Crystal record: YGa2Sb (P4/mmm)

This crystal was derived from LaGa2Sb (P4/mmm) by replacing La by Y.

Structure relaxed by PBEsol in the program VASP. Also run on that structure: the hybrid HSE06 (VASP). Relaxed separately: the machine-learned potential SevenNet-l3i5 and r2SCAN (VASP).

Computing times, on virtual CPUs of a shared Intel Xeon server
Method | k-points | One run
PBEsol (VASP) | 9×9×9 | 60 s on 1 CPU
r2SCAN+SOC (VASP) | 9×9×9 | 3.8 min on 4 CPUs
r2SCAN (VASP) | 9×9×9 | 69 s on 2 CPUs
TM (VASP) | 9×9×9 | 47 s on 4 CPUs
HSE06 (VASP) | 8×8×8 | 11 min on 16 CPUs
SevenNet-l3i5 | n/a | under 1 s on 1 CPU
One run is the wall time to compute the 4-atom cell from scratch, at fixed geometry with those k-points, plus any analysis of its bands, orbitals and charges, which differs between methods. HSE06 (VASP) takes its exact exchange from every second k-point along each axis.

In a related crystal, the mean Fermi velocity still moved on a denser k-mesh. The Fermi velocity is from interpolated bands, which at times puts it 10 to 20% too low. HSE06 tends to make a metal's bands too wide and its moments too large, so a GGA is often nearer to measurement. The density of states is a broadened average over interpolated bands, and can be 20% or more from the value at the Fermi level itself.

data_YGa2Sb
_symmetry_space_group_name_H-M 'P4/mmm'
_symmetry_Int_Tables_number 123
_cell_length_a 4.456
_cell_length_b 4.456
_cell_length_c 4.274
_cell_angle_alpha 90
_cell_angle_beta 90
_cell_angle_gamma 90
loop_
_atom_site_label
_atom_site_fract_x
_atom_site_fract_y
_atom_site_fract_z
Ga1 0 0.5 0.5
Sb1 0.5 0.5 0
Y1 0 0 0

Property | PBEsol | HSE06 | SevenNet-l3i5 | r2SCAN
Formation energy (eV/atom) | −0.553 | n/a | −0.487 | −0.522
Volume per atom (Å³) | 21.22 | n/a | 22.76 | 21.93
Bulk modulus (GPa) | n/a | n/a | 56 | n/a
Density of states at E_F (states/eV per atom) | 0.33 | 0.27 | n/a | 0.31
Mean Fermi velocity (10⁵ m/s) | 7.0 | 8.2 | n/a | 7.5

It has no band gap in PBEsol. It has none in HSE06 either.

At 0 K, SevenNet-l3i5 finds it unstable, with imaginary vibration in a supercell of 64 atoms (down to 32i cm⁻¹).